Relaxed structures: Pd3InAs

In Pd3InAs, one In atom in 6 (site 1 of 2) was replaced by Ge, Ag or Hg. All runs used one cell of 30 atoms, in which the atoms and the lattice relaxed.

Pd3InAs (P1), relaxed in PBEsol:
30
Lattice="5.5872 -4.1647 -0.013 -0.8852 4.1751 7.4919 -5.5946 -8.3392 0.0001" pbc="T T T"
As -2.471 -8.33 0.133
As -2.469 -4.162 0.137
As 3.121 -4.158 0.128
Pd -1.716 -10.416 1.185
Pd -1.714 -6.248 1.19
Pd -1.711 -2.08 1.194
In -4.597 -6.252 1.416
In 0.993 -6.249 1.408
In 0.995 -2.081 1.412
Pd -3.205 -8.336 2.536
Pd -3.202 -4.169 2.541
Pd 2.387 -4.165 2.532
Pd -0.394 -8.334 2.842
Pd -0.391 -4.166 2.847
Pd -0.389 0.002 2.851
In -1.777 -6.252 3.94
In -1.775 -2.084 3.944
In 3.815 -2.081 3.935
Pd -4.519 -6.253 4.233
Pd 1.071 -6.25 4.224
Pd 1.073 -2.082 4.228
As -5.319 -4.17 5.33
Pd -2.761 -4.169 5.277
As 0.271 -4.167 5.322
Pd 2.828 -4.165 5.268
As 0.273 0.001 5.326
Pd 2.831 0.002 5.273
Pd -0.896 -8.324 7.478
Pd -0.894 -4.156 7.482
Pd -0.891 0.012 7.487

Pd3InAs (P1), relaxed in r2SCAN:
30
Lattice="5.6617 -4.3127 0.029 -0.8518 4.3088 7.4031 -5.6601 -8.6233 -0.0231" pbc="T T T"
Pd -5.555 -8.628 0.037
As -2.316 -8.627 0.143
Pd 0.106 -8.628 0.064
As -2.317 -4.315 0.141
Pd 0.106 -4.316 0.062
As 3.344 -4.316 0.168
Pd -1.715 -10.783 1.155
Pd -1.716 -6.471 1.153
Pd -1.716 -2.159 1.151
In -4.674 -6.47 1.412
In 0.987 -6.471 1.439
In 0.987 -2.159 1.437
Pd -3.318 -8.624 2.391
Pd -3.319 -4.312 2.389
Pd 2.343 -4.313 2.416
Pd -0.471 -8.624 2.923
Pd -0.472 -4.312 2.921
Pd -0.473 0 2.919
In -1.845 -6.469 3.875
In -1.846 -2.157 3.873
In 3.815 -2.157 3.9
Pd -4.595 -6.466 4.191
Pd 1.066 -6.467 4.218
Pd 1.066 -2.155 4.216
Pd -2.771 -4.313 5.148
As -5.287 -4.308 5.241
Pd 2.891 -4.314 5.175
Pd 2.89 -0.002 5.173
As 0.374 -4.309 5.268
As 0.374 0.003 5.266

Ge substituting for In (site 1 of 2) in Pd3InAs (P1), 1 in 6, relaxed in PBEsol:
30
Lattice="5.5887 -4.1523 0.0727 -0.7666 4.1705 7.4338 -5.61 -8.3335 -0.0893" pbc="T T T"
Pd -5.571 -8.333 -0.04
As -2.536 -8.317 0.015
Pd -0.058 -8.301 0.008
Pd -0.003 -4.159 0.032
As -2.456 -4.128 0.067
As 3.182 -4.184 0.154
Pd -1.774 -10.393 1.113
Pd -1.748 -6.241 1.112
Pd -1.692 -2.092 1.206
In -4.68 -6.21 1.345
In 1.002 -6.239 1.399
In 0.989 -2.104 1.466
Pd -3.229 -8.299 2.436
Pd -3.219 -4.185 2.447
Pd 2.394 -4.162 2.537
Pd -0.448 -8.169 2.92
Pd -0.431 -4.33 2.947
Pd -0.395 0.011 2.918
Ge -1.951 -6.251 3.6
In -1.66 -2.145 3.965
In 3.854 -1.998 3.968
Pd -4.486 -6.215 4.133
Pd 1.266 -6.262 4.215
Pd 1.148 -2.098 4.245
Pd -2.516 -4.398 5.139
As -5.196 -4.11 5.233
Pd 2.99 -4.138 5.246
Pd 3.064 0.236 5.238
As 0.42 -4.228 5.33
As 0.433 0.005 5.329

Ag substituting for In (site 1 of 2) in Pd3InAs (P1), 1 in 6, relaxed in PBEsol:
30
Lattice="5.5426 -4.1814 -0.0074 -0.8912 4.1645 7.478 -5.5334 -8.3502 0.0295" pbc="T T T"
Pd -5.4 -8.353 0.066
As 3.211 -4.184 0.149
As -2.501 -8.355 0.181
As -2.503 -4.191 0.16
Pd -1.674 -10.435 1.227
Pd -1.727 -6.269 1.207
Pd -1.679 -2.106 1.197
In 0.969 -6.257 1.393
In 1.014 -2.141 1.427
In -4.522 -6.24 1.507
Pd 2.393 -4.21 2.532
Pd -3.158 -8.371 2.606
Pd -3.16 -4.14 2.586
Pd -0.393 -8.366 2.817
Pd -0.379 -4.163 2.78
Pd -0.362 -0.018 2.859
Ag -1.719 -6.237 3.979
In -1.75 -2.071 3.984
In 3.79 -2.15 3.955
Pd 1.072 -6.275 4.195
Pd -4.462 -6.236 4.279
Pd 1.045 -2.107 4.251
As 0.089 -4.249 5.239
As 0.164 -8.307 5.25
Pd 2.667 -4.193 5.279
Pd -2.779 -4.146 5.326
As 0.384 0.021 5.343
Pd 2.915 -0.031 5.296
Pd -0.933 -0.018 7.419
Pd -0.898 -4.204 7.482

Ag substituting for In (site 1 of 2) in Pd3InAs (P1), 1 in 6, relaxed in r2SCAN:
30
Lattice="5.6226 -4.2754 0.0355 -0.8522 4.2501 7.4455 -5.61 -8.5336 -0.002" pbc="T T T"
Pd -5.332 -8.544 0.087
As -2.524 -8.556 0.194
As -2.34 -4.284 0.169
As 3.45 -4.281 0.212
Pd -1.69 -10.662 1.227
Pd -1.755 -6.427 1.174
Pd -1.638 -2.156 1.184
In 0.961 -6.423 1.387
In -4.596 -6.336 1.471
In 1.046 -2.215 1.472
Pd 2.404 -4.343 2.471
Pd -3.241 -4.208 2.484
Pd -3.25 -8.55 2.566
Pd -0.45 -8.558 2.842
Pd -0.405 -4.254 2.811
Pd -0.396 -0.024 2.929
Ag -1.787 -6.354 3.949
In 3.812 -2.225 3.968
In -1.799 -2.125 3.958
Pd 1.067 -6.409 4.181
Pd -4.558 -6.35 4.234
Pd 1.049 -2.166 4.268
As 0.21 -8.474 5.214
As 0.135 -4.346 5.235
Pd 2.682 -4.304 5.252
Pd -2.846 -4.218 5.267
As 0.551 0.03 5.31
Pd 3.057 -0.043 5.291
Pd -0.778 -0.036 7.402
Pd -0.904 -4.3 7.458

Hg substituting for In (site 1 of 2) in Pd3InAs (P1), 1 in 6, relaxed in PBEsol:
30
Lattice="5.5849 -4.1949 -0.0102 -0.8888 4.1954 7.4589 -5.5864 -8.3918 0.0103" pbc="T T T"
Pd -5.544 -8.394 0.019
Pd 0.039 -8.386 0.001
As -2.483 -4.189 0.138
As 3.18 -4.199 0.145
As -2.417 -8.381 0.16
Pd -1.691 -10.488 1.187
Pd -1.724 -6.279 1.177
Pd -1.707 -2.104 1.193
In -4.578 -6.292 1.436
In 0.976 -6.281 1.416
In 0.996 -2.114 1.402
Pd -3.222 -8.418 2.517
Pd -3.215 -4.172 2.532
Pd 2.378 -4.197 2.505
Pd -0.398 -8.402 2.835
Pd -0.397 -4.18 2.836
Pd -0.406 -0.008 2.85
In -1.776 -2.101 3.941
In 3.808 -2.096 3.92
Hg -1.776 -6.297 3.968
Pd -4.541 -6.298 4.227
Pd 1.09 -6.29 4.211
Pd 1.063 -2.099 4.217
Pd 2.82 -4.191 5.237
As -5.309 -4.192 5.293
Pd -2.784 -4.174 5.276
As 0.267 -4.204 5.277
As 0.271 0.004 5.307
Pd 2.795 -0.032 5.258
Pd -0.908 -0.001 7.455

Hg substituting for In (site 1 of 2) in Pd3InAs (P1), 1 in 6, relaxed in r2SCAN:
30
Lattice="5.6589 -4.3154 0.0955 -0.7396 4.3423 7.4371 -5.6733 -8.65 -0.1319" pbc="T T T"
Pd -0.109 -4.338 0.04
Pd -5.349 -8.639 0.054
As -2.16 -8.598 0.112
Pd 0.277 -8.621 0.101
As -2.562 -4.333 0.054
As 3.591 -4.306 0.142
Pd -1.602 -10.799 1.08
Pd -1.709 -2.181 1.065
Pd -1.75 -6.441 1.15
In 0.989 -6.392 1.437
In 1.028 -2.269 1.391
In -4.589 -6.463 1.453
Pd -3.293 -8.739 2.27
Pd 2.457 -4.318 2.379
Pd -3.265 -4.241 2.419
Pd -0.407 -8.636 2.924
Pd -0.417 -4.322 2.887
Pd -0.419 0.02 2.928
In -1.795 -2.163 3.79
In 3.826 -2.098 3.942
Hg -1.826 -6.518 3.953
Pd -4.667 -6.48 4.183
Pd 1.16 -6.45 4.21
Pd 1.064 -2.175 4.188
As -5.17 -4.284 5.183
Pd -2.719 -4.276 5.153
As 0.445 -4.314 5.225
Pd 3.005 -4.305 5.189
Pd 2.648 -0.028 5.177
As 0.225 -0.03 5.309
